Computed properties of HgZn4S5 (R3m)

The starting structure is that of ZnS (F-43m), with 1/5 of the Zn replaced by Hg in one ordered arrangement.

We optimised the atoms and lattice with plane-wave PBEsol in VASP, keeping the symmetry. For comparison we relaxed it with the machine-learned potential PET-MAD-S 1.6.

Computing times, on virtual CPUs of a shared server
Method | k-points | One run
PBEsol (VASP) | 7×7×7 | 4.3 min on 1 CPU
PET-MAD-S 1.6 | n/a | under 1 s on 1 CPU
One run is the wall time to compute the 10-atom cell from scratch, at fixed geometry with those k-points, plus any analysis of its bands, orbitals and charges, which differs between methods.

Spin-orbit coupling is left out of the properties listed below, though the crystal holds Hg. The formation energy's elemental references include the S8 molecule.

data_HgZn4S5
_symmetry_space_group_name_H-M 'R3m'
_symmetry_Int_Tables_number 160
_cell_length_a 3.848
_cell_length_b 3.848
_cell_length_c 47.661
_cell_angle_alpha 90
_cell_angle_beta 90
_cell_angle_gamma 120
loop_
_atom_site_label
_atom_site_fract_x
_atom_site_fract_y
_atom_site_fract_z
S1 0 0 0.0497
S2 0 0 0.4474
S3 0 0 0.8446
S4 0 0 0.2545
S5 0 0 0.6521
Zn1 0 0 0.0011
Zn2 0 0 0.3988
Zn3 0 0 0.7963
Zn4 0 0 0.6034
Hg1 0 0 0.2021

Zn has 4 S at 2.30 to 2.34 Å; Hg has 4 S at 2.50 Å.

Band gap (eV): PBEsol gives 0.86
Formation energy (eV/atom): PBEsol gives −0.664, PET-MAD-S 1.6 gives −0.841
Volume per atom (Å³): PBEsol gives 20.37, PET-MAD-S 1.6 gives 20.76
Bulk modulus (GPa): PBEsol gives 74, PET-MAD-S 1.6 gives 70
Harmonic-mean electron mass (m_e): PBEsol gives 0.133
Harmonic-mean hole mass (m_e): PBEsol gives 0.44
Shear modulus (GPa): PBEsol gives 29, PET-MAD-S 1.6 gives 28
Debye temperature from elasticity (K): PBEsol gives 292, PET-MAD-S 1.6 gives 287

In PBEsol the gap is direct; the valence edge is mainly S p; the conduction edge is mainly S s and Zn s.

At 0 K, PBEsol finds no imaginary vibration at the zone centre.